Relaxed structures: BiTeO4

One point defect at a time was put into BiTeO4: O vacancy (site 8 of 8); Bi-on-Te antisite (6-fold site); Te vacancy (3-fold site). The perfect cell has 24 atoms. Its lattice was held, and the atoms relaxed.

BiTeO4 (Cc), relaxed in r2SCAN:
{"group": "Cc", "cell": {"a": 12.841, "b": 5.607, "c": 10.295, "beta": 114.7}, "sites": [["Bi", "4a", 0.0009, 0.0352, 0.9991], ["Bi", "4a", 0.2763, 0.0447, 0.9141], ["O", "4a", 0.072, 0.284, 0.4119], ["O", "4a", 0.0979, 0.2454, 0.8732], ["O", "4a", 0.1078, 0.4088, 0.1765], ["O", "4a", 0.1846, 0.1038, 0.6597], ["O", "4a", 0.3165, 0.399, 0.8473], ["O", "4a", 0.3955, 0.1215, 0.3391], ["O", "4a", 0.3978, 0.235, 0.6398], ["O", "4a", 0.4264, 0.2206, 0.0988], ["Te", "4a", 0.2282, 0.4197, 0.6421], ["Te", "4a", 0.4984, 0.0082, 0.2602]]}

BiTeO4 (Cc), relaxed in PBEsol:
{"group": "Cc", "cell": {"a": 12.812, "b": 5.604, "c": 10.284, "beta": 115.18}, "sites": [["Bi", "4a", 0.0008, 0.0435, 0.9997], ["Bi", "4a", 0.2257, 0.4525, 0.5872], ["O", "4a", 0.0748, 0.2744, 0.3994], ["O", "4a", 0.1028, 0.3789, 0.1584], ["O", "4a", 0.1036, 0.2621, 0.8623], ["O", "4a", 0.184, 0.0985, 0.6531], ["O", "4a", 0.3153, 0.4, 0.84], ["O", "4a", 0.3941, 0.0942, 0.3273], ["O", "4a", 0.3989, 0.2525, 0.6218], ["O", "4a", 0.424, 0.2198, 0.0869], ["Te", "4a", 0.0008, 0.4924, 0.2395], ["Te", "4a", 0.2727, 0.0823, 0.8627]]}

A neutral O vacancy (site 8 of 8) in BiTeO4 (Cc), 24-atom cell, relaxed in r2SCAN:
23
Lattice="0 -5.6071 0 -6.4207 2.8036 -0.0023 -2.1151 2.8036 -9.3536" pbc="T T T"
Bi -5.963 3.017 -8.486
O -3.885 -1.43 -8.26
O -6.937 -0.647 -7.935
O -7.793 1.934 -7.908
Te -3.117 0.03 -7.241
O -4.926 0.604 -6.424
O -5.95 3.474 -6.169
Te -6.683 -0.355 -6.017
O -2.91 -1.101 -5.678
O -2.115 1.433 -5.646
Bi -4.344 2.637 -4.722
Bi -1.793 -0.136 -4.035
O -5.556 -1.145 -3.898
O -6.009 1.512 -3.405
O -2.605 -2.195 -3.306
O -3.563 0.669 -3.095
Te -5.274 0.051 -2.441
O -0.637 -3.386 -1.705
Te -2.45 -2.547 -1.463
O -4.58 -1.442 -1.357
O -1.817 -0.883 -0.975
O -5.037 1.124 -0.878
Bi -6.276 -2.448 -0.1

A neutral O vacancy (site 8 of 8) in BiTeO4 (Cc), 24-atom cell, relaxed in PBEsol:
23
Lattice="0 -5.6044 0 -6.406 2.8022 0.0261 -2.0689 2.8022 -9.2986" pbc="T T T"
Bi -5.893 3.02 -8.421
O -3.843 -1.395 -8.246
O -6.875 -0.641 -7.88
O -7.716 1.912 -7.814
Te -3.03 0.045 -7.187
O -4.861 0.661 -6.354
O -5.891 3.466 -6.131
Te -6.603 -0.34 -5.937
O -2.849 -1.121 -5.633
O -2.105 1.442 -5.59
Bi -4.265 2.587 -4.713
Bi -1.754 -0.131 -3.971
O -5.564 -1.139 -3.902
O -6.019 1.514 -3.413
O -2.585 -2.173 -3.273
O -3.559 0.706 -3.062
Te -5.283 0.05 -2.423
O -0.651 -3.427 -1.701
Te -2.487 -2.574 -1.423
O -4.558 -1.456 -1.342
O -1.826 -0.926 -0.861
O -5.051 1.132 -0.857
Bi -6.275 -2.445 -0.074

A neutral Bi-on-Te antisite (6-fold site) in BiTeO4 (Cc), 24-atom cell, relaxed in r2SCAN:
24
Lattice="0 -5.6071 0 -6.4207 2.8036 -0.0023 -2.1151 2.8036 -9.3536" pbc="T T T"
O -3.537 1.288 -8.695
Bi -6.037 3.065 -8.54
O -3.964 -1.549 -8.375
O -7.863 2.039 -7.992
O -6.942 -0.601 -7.914
Bi -3.209 -0.026 -7.117
O -5.059 0.587 -6.297
O -5.955 3.43 -6.164
Te -6.731 -0.455 -6.004
O -2.281 1.421 -5.89
O -2.885 -1.317 -5.531
Bi -4.254 2.625 -4.63
Bi -1.724 -0.309 -3.864
O -5.57 -1.282 -3.734
O -6.049 1.41 -3.434
O -2.528 -2.285 -3.218
O -3.596 0.639 -3.225
Te -5.223 0.041 -2.415
O -0.547 -3.28 -1.562
O -1.678 -0.55 -1.57
Te -2.271 -2.333 -1.269
O -4.422 -1.282 -1.226
O -4.923 1.264 -0.934
Bi -6.438 -2.541 -0.083

A neutral Bi-on-Te antisite (6-fold site) in BiTeO4 (Cc), 24-atom cell, relaxed in PBEsol:
24
Lattice="0 -5.6044 0 -6.406 2.8022 0.0261 -2.0689 2.8022 -9.2986" pbc="T T T"
O -3.539 1.333 -8.607
Bi -5.959 3.08 -8.455
O -3.926 -1.497 -8.366
O -7.803 2.045 -7.931
O -6.884 -0.596 -7.82
Bi -3.151 -0.024 -7.067
O -4.981 0.606 -6.185
O -5.891 3.405 -6.115
Te -6.651 -0.458 -5.878
O -2.244 1.397 -5.771
O -2.793 -1.373 -5.523
Bi -4.199 2.561 -4.615
Bi -1.704 -0.325 -3.841
O -5.629 -1.264 -3.749
O -6.038 1.431 -3.433
O -2.509 -2.306 -3.192
O -3.603 0.624 -3.242
Te -5.231 0.039 -2.39
O -0.546 -3.279 -1.524
O -1.688 -0.529 -1.548
Te -2.294 -2.316 -1.224
O -4.418 -1.319 -1.23
O -4.881 1.282 -0.933
Bi -6.401 -2.518 -0.051

A neutral Te vacancy (3-fold site) in BiTeO4 (Cc), 24-atom cell, relaxed in r2SCAN:
23
Lattice="0 -5.6071 0 -6.4207 2.8036 -0.0023 -2.1151 2.8036 -9.3536" pbc="T T T"
Bi -2.17 -2.678 -9.274
Bi -5.997 3.154 -8.823
O -3.694 -1.32 -8.308
O -3.214 1.46 -8.153
O -6.835 -0.544 -8.062
O -7.695 2.115 -7.863
Te -2.912 -0.077 -7.031
O -5.674 3.465 -6.402
O -4.562 0.582 -6.185
Te -6.643 -0.549 -5.941
O -1.928 1.188 -5.787
O -2.764 -1.39 -5.663
Bi -4.27 2.54 -4.92
O -5.945 -1.239 -4.039
O -6.023 1.539 -3.644
Bi -1.718 -0.267 -3.352
O -1.989 -2.476 -3.248
O -3.857 0.149 -2.945
Te -5.658 0.018 -2.523
O -1.207 -2.964 -2.147
O -5.307 -1.441 -1.254
O -1.594 -0.122 -1.224
O -5.397 1.198 -0.961

A neutral Te vacancy (3-fold site) in BiTeO4 (Cc), 24-atom cell, relaxed in PBEsol:
23
Lattice="0 -5.6044 0 -6.406 2.8022 0.0261 -2.0689 2.8022 -9.2986" pbc="T T T"
Bi -2.107 -2.653 -9.2
Bi -5.904 3.131 -8.738
O -3.706 -1.33 -8.25
O -3.21 1.463 -8.097
O -6.759 -0.56 -7.978
O -7.668 2.051 -7.802
Te -2.897 -0.086 -6.976
O -5.645 3.422 -6.338
O -4.598 0.551 -6.143
Te -6.556 -0.536 -5.879
O -1.941 1.172 -5.722
O -2.737 -1.392 -5.579
Bi -4.215 2.507 -4.839
O -5.867 -1.274 -3.983
O -6.02 1.532 -3.654
Bi -1.691 -0.244 -3.376
O -1.976 -2.471 -3.248
O -3.814 0.266 -2.95
Te -5.614 0.031 -2.482
O -1.215 -2.965 -2.161
O -5.22 -1.419 -1.211
O -1.588 -0.082 -1.217
O -5.361 1.227 -0.923
